Relaxed structures: TiNb5Mo6

Films of TiNb5Mo6 with (001) faces were cut to different thicknesses. Each has the bulk's composition, and bare surfaces. Indices refer to the conventional cell of the ordered crystal (Immm). On the cubic axes of the simpler crystal in which Ti and Nb aren't told apart, (001) is of the type {110}. The in-plane lattice was held at the bulk's, and all atoms relaxed.

The (001) surface of TiNb5Mo6 (Immm), 6.8 Å film, relaxed in r2SCAN:
12
Lattice="4.5358 0 0 0 6.4194 0 0 0 17.5012" pbc="T T F"
Nb 0 0 6.502
Mo 2.268 1.603 6.528
Nb 0 3.21 6.548
Mo 2.268 4.817 6.528
Nb 2.268 0 8.751
Mo 0 1.607 8.751
Ti 2.268 3.21 8.751
Mo 0 4.813 8.751
Nb 0 0 10.999
Mo 2.268 1.603 10.973
Nb 0 3.21 10.953
Mo 2.268 4.817 10.973

The (001) surface of TiNb5Mo6 (Immm), 6.8 Å film, relaxed in PBEsol:
12
Lattice="4.5005 0 0 0 6.368 0 0 0 17.5012" pbc="T T F"
Nb 0 0 6.521
Mo 2.25 1.593 6.554
Nb 0 3.184 6.562
Mo 2.25 4.775 6.554
Nb 2.25 0 8.751
Mo 0 1.595 8.751
Ti 2.25 3.184 8.751
Mo 0 4.773 8.751
Mo 2.25 1.593 10.947
Nb 0 3.184 10.939
Mo 2.25 4.775 10.947
Nb 0 0 10.98

The (001) surface of TiNb5Mo6 (Immm), 13.5 Å film, relaxed in r2SCAN:
24
Lattice="4.5358 0 0 0 6.4194 0 0 0 24.2549" pbc="T T F"
Nb 0 0 6.496
Mo 2.268 1.601 6.521
Mo 2.268 4.819 6.521
Nb 0 3.21 6.552
Nb 2.268 0 8.724
Mo 0 1.605 8.703
Ti 2.268 3.21 8.722
Mo 0 4.814 8.703
Nb 0 0 11.005
Mo 2.268 1.605 10.997
Nb 0 3.21 10.979
Mo 2.268 4.815 10.997
Nb 2.268 0 13.276
Mo 0 1.605 13.258
Nb 2.268 3.21 13.25
Mo 0 4.814 13.258
Ti 0 0 15.533
Nb 0 3.21 15.531
Mo 2.268 1.605 15.552
Mo 2.268 4.815 15.552
Nb 2.268 0 17.703
Mo 0 1.609 17.734
Mo 0 4.81 17.734
Nb 2.268 3.21 17.759

The (001) surface of TiNb5Mo6 (Immm), 13.5 Å film, relaxed in PBEsol:
24
Lattice="4.5005 0 0 0 6.368 0 0 0 24.2549" pbc="T T F"
Nb 0 0 6.536
Mo 2.25 1.591 6.571
Nb 0 3.184 6.583
Mo 2.25 4.777 6.571
Mo 0 1.594 8.73
Ti 2.25 3.184 8.747
Mo 0 4.774 8.73
Nb 2.25 0 8.75
Nb 0 0 11.013
Mo 2.25 1.593 11.004
Nb 0 3.184 10.99
Mo 2.25 4.775 11.004
Nb 2.25 3.184 13.242
Nb 2.25 0 13.265
Mo 0 1.591 13.251
Mo 0 4.777 13.251
Ti 0 0 15.508
Mo 2.25 1.59 15.525
Nb 0 3.184 15.505
Mo 2.25 4.778 15.525
Nb 2.25 0 17.672
Mo 0 1.593 17.684
Nb 2.25 3.184 17.719
Mo 0 4.775 17.684

The (001) surface of TiNb5Mo6 (Immm), 20.3 Å film, relaxed in r2SCAN:
36
Lattice="4.5358 0 0 0 6.4194 0 0 0 31.0086" pbc="T T F"
Nb 0 0 6.462
Mo 2.268 1.603 6.488
Nb 0 3.21 6.514
Mo 2.268 4.816 6.488
Nb 2.268 0 8.688
Mo 0 1.603 8.671
Ti 2.268 3.21 8.686
Mo 0 4.816 8.671
Nb 0 3.21 10.941
Nb 0 0 10.966
Mo 2.268 1.606 10.963
Mo 2.268 4.813 10.963
Mo 0 1.607 13.228
Nb 2.268 3.21 13.225
Mo 0 4.812 13.228
Nb 2.268 0 13.253
Ti 0 0 15.504
Mo 2.268 1.607 15.504
Nb 0 3.21 15.504
Mo 2.268 4.812 15.504
Nb 2.268 0 17.756
Mo 0 1.607 17.78
Nb 2.268 3.21 17.783
Mo 0 4.812 17.78
Nb 0 0 20.043
Mo 2.268 1.606 20.045
Mo 2.268 4.813 20.045
Nb 0 3.21 20.067
Nb 2.268 0 22.32
Mo 0 1.603 22.338
Ti 2.268 3.21 22.323
Mo 0 4.816 22.338
Nb 0 0 24.546
Mo 2.268 1.603 24.52
Nb 0 3.21 24.495
Mo 2.268 4.816 24.52

The (001) surface of TiNb5Mo6 (Immm), 20.3 Å film, relaxed in PBEsol:
36
Lattice="4.5005 0 0 0 6.368 0 0 0 31.0086" pbc="T T F"
Nb 0 0 6.529
Mo 2.25 1.592 6.565
Nb 0 3.184 6.575
Mo 2.25 4.776 6.565
Nb 2.25 0 8.744
Mo 0 1.592 8.725
Ti 2.25 3.184 8.739
Mo 0 4.776 8.725
Nb 0 0 11.001
Mo 2.25 1.594 10.996
Nb 0 3.184 10.98
Mo 2.25 4.774 10.996
Mo 0 1.592 13.247
Nb 2.25 3.184 13.245
Mo 0 4.776 13.247
Nb 2.25 0 13.268
Ti 0 0 15.504
Mo 2.25 1.591 15.504
Nb 0 3.184 15.504
Mo 2.25 4.777 15.504
Nb 2.25 0 17.741
Mo 0 1.592 17.761
Nb 2.25 3.184 17.764
Mo 0 4.776 17.761
Nb 0 0 20.008
Mo 2.25 1.594 20.012
Nb 0 3.184 20.029
Mo 2.25 4.774 20.012
Nb 2.25 0 22.265
Mo 0 1.592 22.284
Ti 2.25 3.184 22.27
Mo 0 4.776 22.284
Mo 2.25 1.592 24.444
Nb 0 3.184 24.433
Mo 2.25 4.776 24.444
Nb 0 0 24.479
